Relaxed structures: IrCuAl2

Biaxial strain was applied to IrCuAl2 in the (010) plane. Positive strain is tensile. Indices refer to the conventional cell of the ordered crystal (Cmme). The atoms and the rest of the lattice relaxed, so that the only stress is the imposed one.

IrCuAl2 (Cmme), relaxed in PBEsol (VASP):
{"group": "Cmme", "cell": {"a": 5.066, "b": 8.049, "c": 5.201}, "sites": [["Al", "4b", 0.25, 0, 0.5], ["Al", "4g", 0, 0.25, 0.1715], ["Cu", "4a", 0.25, 0, 0], ["Ir", "4g", 0, 0.25, 0.6805]]}

IrCuAl2 (Cmme), -1.2% biaxial strain in the (010) plane, relaxed in PBEsol (VASP):
{"group": "Cmme", "cell": {"a": 5.006, "b": 8.108, "c": 5.138}, "sites": [["Al", "4b", 0.25, 0, 0.5], ["Al", "4g", 0, 0.25, 0.1709], ["Cu", "4a", 0.25, 0, 0], ["Ir", "4g", 0, 0.25, 0.6795]]}

IrCuAl2 (Cmme), +1.2% biaxial strain in the (010) plane, relaxed in PBEsol (VASP):
{"group": "Cmme", "cell": {"a": 5.127, "b": 7.99, "c": 5.263}, "sites": [["Al", "4b", 0.25, 0, 0.5], ["Al", "4g", 0, 0.25, 0.1721], ["Cu", "4a", 0.25, 0, 0], ["Ir", "4g", 0, 0.25, 0.6817]]}

IrCuAl2 (Cmme), +2.4% biaxial strain in the (010) plane, relaxed in PBEsol (VASP):
{"group": "Cmme", "cell": {"a": 5.188, "b": 7.931, "c": 5.326}, "sites": [["Al", "4b", 0.25, 0, 0.5], ["Al", "4g", 0, 0.25, 0.1728], ["Cu", "4a", 0.25, 0, 0], ["Ir", "4g", 0, 0.25, 0.683]]}

IrCuAl2 (Cmme), +2.4% biaxial strain in the (010) plane, other dimensions held, relaxed in PBEsol (VASP):
{"group": "Cmme", "cell": {"a": 5.188, "b": 8.049, "c": 5.326}, "sites": [["Al", "4b", 0.25, 0, 0.5], ["Al", "4g", 0, 0.25, 0.1716], ["Cu", "4a", 0.25, 0, 0], ["Ir", "4g", 0, 0.25, 0.6816]]}
